Relaxed structures: Cs2Pb2Cl3Br3

In Cs2Pb2Cl3Br3, every Pb atom was replaced by Sr, Sn or Ba. Each began in the structure of Cs2Pb2Cl3Br3, and the atoms and the lattice relaxed within its symmetry.

Cs2Pb2Cl3Br3 (P-4m2), unstable to distortion according to a learned potential, relaxed in PBE (VASP):
{"group": "P-4m2", "cell": {"a": 5.871, "c": 11.755}, "sites": [["Br", "1c", 0.5, 0.5, 0.5], ["Br", "2g", 0, 0.5, 0.7544], ["Cl", "1b", 0.5, 0.5, 0], ["Cl", "2g", 0, 0.5, 0.2388], ["Cs", "1a", 0, 0, 0], ["Cs", "1d", 0, 0, 0.5], ["Pb", "2f", 0.5, 0.5, 0.2423]]}

Cs2Sr2Cl3Br3 (P-4m2), unstable to distortion according to a learned potential, relaxed in PBE (VASP):
{"group": "P-4m2", "cell": {"a": 5.885, "c": 11.752}, "sites": [["Br", "1c", 0.5, 0.5, 0.5], ["Br", "2g", 0, 0.5, 0.752], ["Cl", "1b", 0.5, 0.5, 0], ["Cl", "2g", 0, 0.5, 0.2388], ["Cs", "1a", 0, 0, 0], ["Cs", "1d", 0, 0, 0.5], ["Sr", "2f", 0.5, 0.5, 0.2418]]}

Cs2Sn2Cl3Br3 (P-4m2), unstable to distortion according to a learned potential, relaxed in PBE (VASP):
{"group": "P-4m2", "cell": {"a": 5.763, "c": 11.552}, "sites": [["Br", "1c", 0.5, 0.5, 0.5], ["Br", "2g", 0, 0.5, 0.7567], ["Cl", "1b", 0.5, 0.5, 0], ["Cl", "2g", 0, 0.5, 0.24], ["Cs", "1a", 0, 0, 0], ["Cs", "1d", 0, 0, 0.5], ["Sn", "2f", 0.5, 0.5, 0.2419]]}

Cs2Ba2Cl3Br3 (P-4m2), held on the lattice of Cs2Pb2Cl3Br3, relaxed in PBE (VASP):
{"group": "P-4m2", "cell": {"a": 5.871, "c": 11.755}, "sites": [["Ba", "2f", 0.5, 0.5, 0.242], ["Br", "1c", 0.5, 0.5, 0.5], ["Br", "2g", 0, 0.5, 0.6948], ["Cl", "1b", 0.5, 0.5, 0], ["Cl", "2g", 0, 0.5, 0.1917], ["Cs", "1a", 0, 0, 0], ["Cs", "1d", 0, 0, 0.5]]}
